Relaxed structures: ZnBH5

In ZnBH5, every Zn atom was replaced by Mg, Cd or Hg. Each began in the structure of ZnBH5, and the atoms and the lattice relaxed within its symmetry.

ZnBH5 (C2/c), unstable to distortion according to a learned potential, relaxed in HSE06 (VASP):
{"group": "C2/c", "cell": {"a": 6.297, "b": 7.031, "c": 6.035, "beta": 116.64}, "sites": [["B", "4e", 0, 0.356, 0.25], ["H", "4e", 0, 0.0982, 0.75], ["H", "8f", 0.0715, 0.2611, 0.1263], ["H", "8f", 0.1595, 0.4607, 0.3908], ["Zn", "4a", 0, 0, 0]]}

ZnBH5 (C2/c), unstable to distortion according to a learned potential, relaxed in PBEsol (VASP):
{"group": "C2/c", "cell": {"a": 6.193, "b": 6.836, "c": 5.937, "beta": 116.55}, "sites": [["B", "4e", 0, 0.3605, 0.25], ["H", "4e", 0, 0.1067, 0.75], ["H", "8f", 0.0755, 0.2633, 0.1239], ["H", "8f", 0.162, 0.4703, 0.3956], ["Zn", "4a", 0, 0, 0]]}

ZnBH5 (C2/c), unstable to distortion according to a learned potential, relaxed in r2SCAN (VASP):
{"group": "C2/c", "cell": {"a": 6.275, "b": 6.883, "c": 5.998, "beta": 116.74}, "sites": [["B", "4e", 0, 0.3616, 0.25], ["H", "4e", 0, 0.0993, 0.75], ["H", "8f", 0.0651, 0.2644, 0.1203], ["H", "8f", 0.163, 0.4691, 0.3868], ["Zn", "4a", 0, 0, 0]]}

MgBH5 (C2/c), relaxed in PBEsol (VASP):
{"group": "C2/c", "cell": {"a": 6.325, "b": 6.691, "c": 6.286, "beta": 118.19}, "sites": [["B", "4e", 0, 0.1088, 0.75], ["H", "4e", 0, 0.3725, 0.25], ["H", "8f", 0.0259, 0.2176, 0.9183], ["H", "8f", 0.185, 0.0103, 0.8184], ["Mg", "4d", 0.25, 0.25, 0.5]]}

MgBH5 (C2/c), relaxed in r2SCAN (VASP):
{"group": "C2/c", "cell": {"a": 6.4, "b": 6.816, "c": 6.414, "beta": 119.08}, "sites": [["B", "4e", 0, 0.1067, 0.75], ["H", "4e", 0, 0.3631, 0.25], ["H", "8f", 0.0096, 0.2128, 0.9075], ["H", "8f", 0.1832, 0.0099, 0.834], ["Mg", "4d", 0.25, 0.25, 0.5]]}

CdBH5 (C2/c), relaxed in PBEsol (VASP):
{"group": "C2/c", "cell": {"a": 6.655, "b": 7.074, "c": 6.541, "beta": 117.9}, "sites": [["B", "4e", 0, 0.3715, 0.25], ["Cd", "4a", 0, 0, 0], ["H", "4e", 0, 0.1162, 0.75], ["H", "8f", 0.0789, 0.2759, 0.1457], ["H", "8f", 0.1478, 0.4768, 0.3929]]}

CdBH5 (C2/c), relaxed in r2SCAN (VASP):
{"group": "C2/c", "cell": {"a": 6.729, "b": 7.17, "c": 6.621, "beta": 118.18}, "sites": [["B", "4e", 0, 0.3687, 0.25], ["Cd", "4a", 0, 0, 0], ["H", "4e", 0, 0.11, 0.75], ["H", "8f", 0.0769, 0.274, 0.1486], ["H", "8f", 0.1467, 0.4708, 0.3903]]}

HgBH5 (C2/c), unstable to distortion according to a learned potential, relaxed in PBEsol (VASP):
{"group": "C2/c", "cell": {"a": 7.034, "b": 6.804, "c": 6.61, "beta": 118.14}, "sites": [["B", "4e", 0, 0.409, 0.75], ["H", "4e", 0, 0.1053, 0.25], ["H", "8f", 0.002, 0.307, 0.5952], ["H", "8f", 0.1577, 0.4768, 0.3324], ["Hg", "4a", 0, 0, 0]]}

HgBH5 (C2/c), unstable to distortion according to a learned potential, relaxed in r2SCAN (VASP):
{"group": "C2/c", "cell": {"a": 7.097, "b": 6.898, "c": 6.667, "beta": 118.2}, "sites": [["B", "4e", 0, 0.4081, 0.75], ["H", "4e", 0, 0.0972, 0.25], ["H", "8f", 0.0017, 0.3077, 0.5984], ["H", "8f", 0.1555, 0.4811, 0.3307], ["Hg", "4a", 0, 0, 0]]}

CdBH5 (C2/c), held on the lattice of ZnBH5, relaxed in HSE06 (VASP):
{"group": "C2/c", "cell": {"a": 6.29, "b": 7.04, "c": 6.033, "beta": 116.64}, "sites": [["B", "4e", 0, 0.3644, 0.25], ["Cd", "4a", 0, 0, 0], ["H", "4e", 0, 0.141, 0.75], ["H", "8f", 0.1124, 0.2704, 0.1692], ["H", "8f", 0.134, 0.4659, 0.4178]]}

CdBH5 (C2/c), held on the lattice of ZnBH5, relaxed in PBEsol (VASP):
{"group": "C2/c", "cell": {"a": 6.192, "b": 6.836, "c": 5.937, "beta": 116.54}, "sites": [["B", "4e", 0, 0.3701, 0.25], ["Cd", "4a", 0, 0, 0], ["H", "4e", 0, 0.1514, 0.75], ["H", "8f", 0.1173, 0.2737, 0.1685], ["H", "8f", 0.1347, 0.4762, 0.4227]]}

CdBH5 (C2/c), held on the lattice of ZnBH5, relaxed in r2SCAN (VASP):
{"group": "C2/c", "cell": {"a": 6.297, "b": 6.853, "c": 6.008, "beta": 116.84}, "sites": [["B", "4e", 0, 0.3708, 0.25], ["Cd", "4a", 0, 0, 0], ["H", "4e", 0, 0.1462, 0.75], ["H", "8f", 0.1111, 0.274, 0.1682], ["H", "8f", 0.1354, 0.4749, 0.4178]]}
